Trigonal CoAuSi2As2 from first principles

CoAuSi2As2 was built from CoAgSi2As2 (R3m; itself made from NiSi2 by substitution) by replacing Ag by Au.

Structure relaxed by PBEsol in the program VASP. Relaxed separately: the machine-learned potential MACE-MPA-0.

Computing times, on virtual CPUs of a shared server
Method | k-points | One run
PBEsol (VASP) | 12×12×12 | 3.6 min on 1 CPU
MACE-MPA-0 | n/a | under 1 s on 1 CPU
One run is the wall time to compute the 6-atom cell from scratch, at fixed geometry with those k-points, plus any analysis of its bands, orbitals and charges, which differs between methods.

A machine-learned potential finds that this structure, once disturbed, distorts and gains at least 90 meV per atom. The density of states is a broadened average over interpolated bands, and can be 20% or more from the value at the Fermi level itself. The properties listed below are for a state with no moment on Co.

{"space_group": "R3m (No. 160, hexagonal axes)", "abc_angstrom": [3.982, 3.982, 21.677], "angles": [90, 90, 120], "sites": [["Si", "3a", 0, 0, 0.3685], ["Si", "3a", 0, 0, 0.8894], ["Co", "3a", 0, 0, 0.9996], ["As", "3a", 0, 0, 0.1087], ["As", "3a", 0, 0, 0.6313], ["Au", "3a", 0, 0, 0.5025]]}

Property | PBEsol | MACE-MPA-0
Formation energy (eV/atom) | −0.020 | 0.032
Volume per atom (Å³) | 16.53 | 17.04
Density of states at E_F (states/eV per atom) | 0.59 | n/a

It has no band gap in PBEsol.

At 0 K, MACE-MPA-0 finds it unstable, with imaginary vibration at the zone centre (down to 49i cm⁻¹).